Crystal record: Ni2Cr3O8 (Cmc21)

The starting structure is that of Mg2Mo3O8 (P63mc), with Mo replaced by Cr, and Mg replaced by Ni.

Method
VASP relaxed the atoms and the lattice in PBE+U, with PBE PAW potentials (O, Cr_pv, Ni_pv), a 520 eV cutoff, Gaussian smearing of 0.05 eV, U = 3.7 eV on Cr d, U = 6.2 eV on Ni d and 5×5×3 k-points along the computed cell's own vectors. r2SCAN was run once at that geometry, with no U, from the same starting spins. Its potential for Cr has the 3p shell in the core. The spins are collinear and spin–orbit coupling is left out, so no moment has an orbital part. An atom's moment is the part within a sphere round it, so the atoms' moments needn't add up to the cell's. In a test, such moments on V to Ni lay typically 0.2 to 0.4 μB from measured ordered moments. In a test, a search of spin orders like the one below ended with antiparallel spins for three in four known antiferromagnets, and with parallel ones for seven in eight ferromagnets.

Computing times, on virtual CPUs of a shared Intel Xeon server
Method | k-points | Work | Runs | Total CPU time
PBE+U (VASP) | 5×5×3 | 1 cell of 26 atoms, relaxed | 46 | 97 h
r2SCAN (VASP) | 5×5×3 | 1 cell of 26 atoms, fixed geometry | 1 | 4.4 h
A total includes any relaxation, mostly from another method's geometry, and further runs for band edges, spin states, other properties or references, whose cells and meshes can differ.

The PBE+U formation energy is against the pure elements, each relaxed by the same method but with no U on Cr or Ni. It includes the fitted corrections of Wang et al. (2021) that the Materials Project uses: −0.687 eV for each O, −1.999 eV for each Cr and −2.541 eV for each Ni. In a test on known compounds, such values lay typically 0.05 eV per atom from measured enthalpies, and over 0.18 in one case of ten. It doesn't show whether the crystal is stable against other compounds.

Structure
The crystal is orthorhombic, Cmc21 (No. 36), with a = 5.914 Å, b = 10.074 Å, c = 9.304 Å. These and the sites are of the conventional cell, and the computed one has 26 atoms.

Element | Site | Position | Spin moment in PBE+U (μB) | Spin moment in r2SCAN (μB)
O | 4a | 0, 0.4980, 0.3543 | −0.01 | 0.00
O | 4a | 0, 0.1666, 0.6315 | −0.04 | −0.08
O | 4a | 0, 0.0171, 0.8646 | −0.13 | −0.20
O | 8b | 0.2850, 0.2584, 0.3667 | −0.12 | −0.21
O | 4a | 0, 0.3342, 0.1506 | −0.22 | −0.27
O | 8b | 0.2556, 0.0809, 0.1477 | −0.21 | −0.24
Cr | 4a | 0, 0.6621, 0.2432 | 2.25 | 2.32
Cr | 8b | 0.2450, 0.4176, 0.2438 | 2.24 | 2.33
Ni | 4a | 0, 0.1711, 0.4207 | −1.81 | −1.75
Ni | 4a | 0, 0.1648, 0.0242 | −1.79 | −1.74

Results
Net spin moment of the 26-atom cell: PBE+U gives 4.00 μB, r2SCAN gives 4.00 μB
Formation energy: PBE+U gives −1.770 eV/atom
Volume: PBE+U gives 10.66 Å³ per atom

In PBE+U the state given has antiparallel spins that don't cancel, and a gap at the computed k-points. Its spins started with sizes of 4 μB on Cr and 3 μB on Ni. The crystal was first relaxed from a start with parallel spins, and two other patterns of signs were then tried at that geometry. The lower lay 75 meV per atom of Cr or Ni below the first state, so it was relaxed in its turn and was taken further. The first had parallel spins, with a net moment of 23.19 μB for this cell. An order that wasn't tried may lie lower. While the symmetry was kept, the lowest of these states had partly filled d levels and no gap. So it was relaxed again with no symmetry, which lets the d orbitals fill otherwise. That lowered it by 45 meV per atom, and gave the structure and values here. The orders weren't compared again. Any distortions of under 0.02 Å were then averaged out. The crystal started in the space group P63mc and ended in Cmc21. That change may belong to this one state at 0 K, and need not be seen in a sample.